Computed properties of V6AlSiC4 (P-6m2)

V6AlSiC4 was modelled from Ti6AlSiC4 (P-6m2; itself made from Ti3C2Si by substitution) by replacing Ti by V.

Method
The geometry is from PBEsol (Quantum ESPRESSO, 45 Ry cutoff) under symmetry constraints. Values from the machine-learned potential PET-MAD-S 1.6 follow a separate relaxation.

Computing times, on virtual CPUs of a shared server
Method | k-points | One run
PBEsol (Quantum ESPRESSO) | 12×12×2 | 1.7 min on 6 CPUs
PET-MAD-S 1.6 | n/a | 1.1 s on 1 CPU
One run is the wall time to compute the 12-atom cell from scratch, at fixed geometry with those k-points, plus any analysis of its bands, orbitals and charges, which differs between methods.

The density of states is a broadened average over interpolated bands, and can be 20% or more from the value at the Fermi level itself. The formation energy's elemental references include diamond-cubic C.

Properties
Property | Method and value
Formation energy (eV/atom) | PBEsol gives −0.604, PET-MAD-S 1.6 gives −0.626
Volume per atom (Å³) | PBEsol gives 10.47, PET-MAD-S 1.6 gives 10.68
Bulk modulus (GPa) | PET-MAD-S 1.6 gives 196
Density of states within 0.4 eV of E_F (states/eV per atom) | PBEsol gives 0.55

It has no band gap in PBEsol, and the states at the Fermi level are mainly V d.

Stability
At 0 K, PET-MAD-S 1.6 finds no imaginary vibration in a supercell of 48 atoms.

Structure
The crystal is hexagonal, P-6m2 (No. 187), with a = 2.890 Å, c = 17.369 Å. Its sites are C 2h (1/3, 2/3, 0.1743), 2i (2/3, 1/3, 0.3147); Al 1b (0, 0, 1/2); Si 1a (0, 0, 0); V 2i (2/3, 1/3, 0.1106), 2h (1/3, 2/3, 0.3759), 2g (0, 0, 0.2443).